Relaxed structures: Sc2HfPd9

One point defect at a time was put into Sc2HfPd9: Pd vacancy (site 1 of 4); Pd vacancy (site 3 of 4). The perfect cell has 24 atoms. Its lattice was held, and the atoms relaxed.

Sc2HfPd9 (P4/mmm), relaxed in r2SCAN (VASP):
{"group": "P4/mmm", "cell": {"a": 3.974, "c": 11.972}, "sites": [["Hf", "1a", 0, 0, 0], ["Pd", "1c", 0.5, 0.5, 0], ["Pd", "2e", 0, 0.5, 0.5], ["Pd", "2h", 0.5, 0.5, 0.3321], ["Pd", "4i", 0, 0.5, 0.1642], ["Sc", "2g", 0, 0, 0.3351]]}

Sc2HfPd9 (P4/mmm), relaxed in PBEsol (VASP):
{"group": "P4/mmm", "cell": {"a": 3.94, "c": 11.865}, "sites": [["Hf", "1a", 0, 0, 0], ["Pd", "1c", 0.5, 0.5, 0], ["Pd", "2e", 0, 0.5, 0.5], ["Pd", "2h", 0.5, 0.5, 0.3324], ["Pd", "4i", 0, 0.5, 0.1649], ["Sc", "2g", 0, 0, 0.3354]]}

A neutral Pd vacancy (site 1 of 4) in Sc2HfPd9 (P4/mmm), 24-atom cell, relaxed in r2SCAN (VASP):
{"group": "I4/mmm", "cell": {"a": 5.62, "c": 23.943}, "sites": [["Hf", "4c", 0, 0.5, 0], ["Pd", "2b", 0, 0, 0.5], ["Pd", "4e", 0, 0, 0.1648], ["Pd", "4e", 0, 0, 0.3349], ["Pd", "8f", 0.25, 0.25, 0.25], ["Pd", "16m", 0.2467, 0.2467, 0.0799], ["Sc", "8g", 0, 0.5, 0.1673]]}

A neutral Pd vacancy (site 1 of 4) in Sc2HfPd9 (P4/mmm), 24-atom cell, relaxed in PBEsol (VASP):
{"group": "I4/mmm", "cell": {"a": 5.572, "c": 23.73}, "sites": [["Hf", "4c", 0, 0.5, 0], ["Pd", "2b", 0, 0, 0.5], ["Pd", "4e", 0, 0, 0.165], ["Pd", "4e", 0, 0, 0.3346], ["Pd", "8f", 0.25, 0.25, 0.25], ["Pd", "16m", 0.247, 0.247, 0.0804], ["Sc", "8g", 0, 0.5, 0.1673]]}

A neutral Pd vacancy (site 3 of 4) in Sc2HfPd9 (P4/mmm), 24-atom cell, relaxed in r2SCAN (VASP):
{"group": "I4mm", "cell": {"a": 5.62, "c": 23.943}, "sites": [["Hf", "4b", 0, 0.5, 0.0002], ["Pd", "2a", 0, 0, 0.0011], ["Pd", "2a", 0, 0, 0.333], ["Pd", "2a", 0, 0, 0.5005], ["Pd", "2a", 0, 0, 0.6659], ["Pd", "2a", 0, 0, 0.8334], ["Pd", "8c", 0.248, 0.248, 0.2485], ["Pd", "8c", 0.2486, 0.2486, 0.0834], ["Pd", "8c", 0.2499, 0.2499, 0.918], ["Sc", "4b", 0, 0.5, 0.1676], ["Sc", "4b", 0, 0.5, 0.3322]]}

A neutral Pd vacancy (site 3 of 4) in Sc2HfPd9 (P4/mmm), 24-atom cell, relaxed in PBEsol (VASP):
{"group": "I4mm", "cell": {"a": 5.572, "c": 23.73}, "sites": [["Hf", "4b", 0, 0.5, 0.0003], ["Pd", "2a", 0, 0, 0.001], ["Pd", "2a", 0, 0, 0.3329], ["Pd", "2a", 0, 0, 0.5004], ["Pd", "2a", 0, 0, 0.6661], ["Pd", "2a", 0, 0, 0.8333], ["Pd", "8c", 0.2481, 0.2481, 0.2487], ["Pd", "8c", 0.2487, 0.2487, 0.0836], ["Pd", "8c", 0.2499, 0.2499, 0.9177], ["Sc", "4b", 0, 0.5, 0.1676], ["Sc", "4b", 0, 0.5, 0.3322]]}
